Relaxed structures: IrGa2O6

A uniaxial stress strained IrGa2O6 along [100]. Positive strain is tensile. Indices refer to the conventional cell of the ordered crystal (Pnnm). The atoms and the rest of the lattice relaxed, so that the only stress is the imposed one.

IrGa2O6 (Pnnm), relaxed in r2SCAN (VASP):
{"group": "Pnnm", "cell": {"a": 4.501, "b": 5.165, "c": 8.357}, "sites": [["Ga", "4e", 0, 0, 0.1882], ["Ir", "2c", 0, 0.5, 0], ["O", "4g", 0.2052, 0.1663, 0], ["O", "8h", 0.2316, 0.6667, 0.164]]}

IrGa2O6 (Pnnm), relaxed in PBEsol (VASP):
{"group": "Pnnm", "cell": {"a": 4.502, "b": 5.16, "c": 8.359}, "sites": [["Ga", "4e", 0, 0, 0.1891], ["Ir", "2c", 0, 0.5, 0], ["O", "4g", 0.2051, 0.1686, 0], ["O", "8h", 0.2316, 0.6667, 0.1636]]}

IrGa2O6 (Pnnm), -2% uniaxial strain along [100], relaxed in r2SCAN (VASP):
{"group": "Pnnm", "cell": {"a": 4.411, "b": 5.177, "c": 8.408}, "sites": [["Ga", "4e", 0, 0, 0.1864], ["Ir", "2c", 0, 0.5, 0], ["O", "4g", 0.2097, 0.1667, 0], ["O", "8h", 0.2343, 0.6674, 0.1632]]}

IrGa2O6 (Pnnm), -2% uniaxial strain along [100], relaxed in PBEsol (VASP):
{"group": "Pnnm", "cell": {"a": 4.412, "b": 5.174, "c": 8.408}, "sites": [["Ga", "4e", 0, 0, 0.1872], ["Ir", "2c", 0, 0.5, 0], ["O", "4g", 0.2097, 0.1691, 0], ["O", "8h", 0.2343, 0.6675, 0.1629]]}

IrGa2O6 (Pnnm), -1% uniaxial strain along [100], relaxed in r2SCAN (VASP):
{"group": "Pnnm", "cell": {"a": 4.456, "b": 5.171, "c": 8.382}, "sites": [["Ga", "4e", 0, 0, 0.1873], ["Ir", "2c", 0, 0.5, 0], ["O", "4g", 0.2075, 0.1665, 0], ["O", "8h", 0.2329, 0.6671, 0.1636]]}

IrGa2O6 (Pnnm), -1% uniaxial strain along [100], relaxed in PBEsol (VASP):
{"group": "Pnnm", "cell": {"a": 4.457, "b": 5.167, "c": 8.384}, "sites": [["Ga", "4e", 0, 0, 0.1881], ["Ir", "2c", 0, 0.5, 0], ["O", "4g", 0.2074, 0.1689, 0], ["O", "8h", 0.2329, 0.6671, 0.1632]]}

IrGa2O6 (Pnnm), +1% uniaxial strain along [100], relaxed in r2SCAN (VASP):
{"group": "Pnnm", "cell": {"a": 4.546, "b": 5.158, "c": 8.333}, "sites": [["Ga", "4e", 0, 0, 0.1891], ["Ir", "2c", 0, 0.5, 0], ["O", "4g", 0.203, 0.166, 0], ["O", "8h", 0.2304, 0.6663, 0.1643]]}

IrGa2O6 (Pnnm), +1% uniaxial strain along [100], relaxed in PBEsol (VASP):
{"group": "Pnnm", "cell": {"a": 4.547, "b": 5.154, "c": 8.334}, "sites": [["Ga", "4e", 0, 0, 0.19], ["Ir", "2c", 0, 0.5, 0], ["O", "4g", 0.2029, 0.1684, 0], ["O", "8h", 0.2302, 0.6664, 0.164]]}

IrGa2O6 (Pnnm), +2% uniaxial strain along [100], relaxed in r2SCAN (VASP):
{"group": "Pnnm", "cell": {"a": 4.591, "b": 5.152, "c": 8.309}, "sites": [["Ga", "4e", 0, 0, 0.1899], ["Ir", "2c", 0, 0.5, 0], ["O", "4g", 0.2009, 0.1658, 0], ["O", "8h", 0.2291, 0.6659, 0.1647]]}

IrGa2O6 (Pnnm), +2% uniaxial strain along [100], relaxed in PBEsol (VASP):
{"group": "Pnnm", "cell": {"a": 4.592, "b": 5.148, "c": 8.309}, "sites": [["Ga", "4e", 0, 0, 0.1909], ["Ir", "2c", 0, 0.5, 0], ["O", "4g", 0.2006, 0.1682, 0], ["O", "8h", 0.2289, 0.666, 0.1644]]}

IrGa2O6 (Pnnm), +2% uniaxial strain along [100], other dimensions held, relaxed in r2SCAN (VASP):
{"group": "Pnnm", "cell": {"a": 4.591, "b": 5.165, "c": 8.357}, "sites": [["Ga", "4e", 0, 0, 0.1899], ["Ir", "2c", 0, 0.5, 0], ["O", "4g", 0.1995, 0.1659, 0], ["O", "8h", 0.229, 0.6653, 0.1645]]}

IrGa2O6 (Pnnm), +2% uniaxial strain along [100], other dimensions held, relaxed in PBEsol (VASP):
{"group": "Pnnm", "cell": {"a": 4.592, "b": 5.16, "c": 8.359}, "sites": [["Ga", "4e", 0, 0, 0.1908], ["Ir", "2c", 0, 0.5, 0], ["O", "4g", 0.1993, 0.1682, 0], ["O", "8h", 0.2287, 0.6654, 0.1642]]}
